Relaxed structures: PuGa2

Superlattices of PuGa2 and PuSn2 were built with (0001) interfaces. Each has n planes of Ga and then n of Sn, and n was varied. Each stands free: its atoms and lattice relaxed, so the two kinds of layer share one in-plane lattice. The two pure crystals are given unstrained, in the same structure.

PuGaSn (P6/mmm), 1 + 1 superlattice, spin-polarized, unstable to distortion according to a learned potential, relaxed in r2SCAN (VASP):
{"group": "P6/mmm", "cell": {"a": 4.951, "c": 6.583}, "sites": [["Ga", "2d", "1/3", "2/3", 0.5], ["Pu", "2e", 0, 0, 0.2615], ["Sn", "2c", "1/3", "2/3", 0]]}

PuSn2 (P6/mmm), spin-polarized, unstable to distortion according to a learned potential, relaxed in r2SCAN (VASP):
{"group": "P6/mmm", "cell": {"a": 5.332, "c": 3.202}, "sites": [["Pu", "1a", 0, 0, 0], ["Sn", "2d", "1/3", "2/3", 0.5]]}
